Relaxed structures: LaGa2

Films of LaGa2 with (001) faces were cut to different thicknesses. Each has the bulk's composition, and bare surfaces. The in-plane lattice was held at the bulk's, and all atoms relaxed.

LaGa2 (Imma), relaxed in PBEsol (GPAW):
{"group": "Imma", "cell": {"a": 4.362, "b": 7.218, "c": 8.462}, "sites": [["Ga", "8h", 0, 0.0627, 0.1645], ["La", "4e", 0, 0.25, 0.562]]}

LaGa2 (Imma), relaxed in vdW-DF-C09 (SIESTA):
{"group": "Imma", "cell": {"a": 4.364, "b": 7.244, "c": 8.495}, "sites": [["Ga", "8h", 0, 0.0624, 0.1644], ["La", "4e", 0, 0.25, 0.5628]]}

The (001) surface of LaGa2 (Imma), 4.2 Å film, relaxed in r2SCAN (VASP):
6
Lattice="4.3474 0 0 0 7.2718 0 0 0 16.1787" pbc="T T F"
La 2.174 1.818 6.691
Ga 0 4.176 7.329
Ga 0 6.732 7.329
Ga 2.174 4.176 8.85
Ga 2.174 6.732 8.85
La 0 1.818 9.488

The (001) surface of LaGa2 (Imma), 4.2 Å film, relaxed in PBEsol (GPAW):
6
Lattice="4.3629 0 0 0 7.2186 0 0 0 16.1787" pbc="T T F"
La 2.181 1.805 6.727
Ga 0 4.131 7.323
Ga 0 6.697 7.323
Ga 2.181 4.131 8.855
Ga 2.181 6.697 8.855
La 0 1.805 9.452

The (001) surface of LaGa2 (Imma), 4.2 Å film, relaxed in vdW-DF-C09 (SIESTA):
6
Lattice="4.3626 0 0 0 7.243 0 0 0 16.1787" pbc="T T F"
La 2.181 1.811 6.694
Ga 0 4.134 7.301
Ga 0 6.731 7.301
Ga 2.181 4.134 8.878
Ga 2.181 6.731 8.878
La 0 1.811 9.484
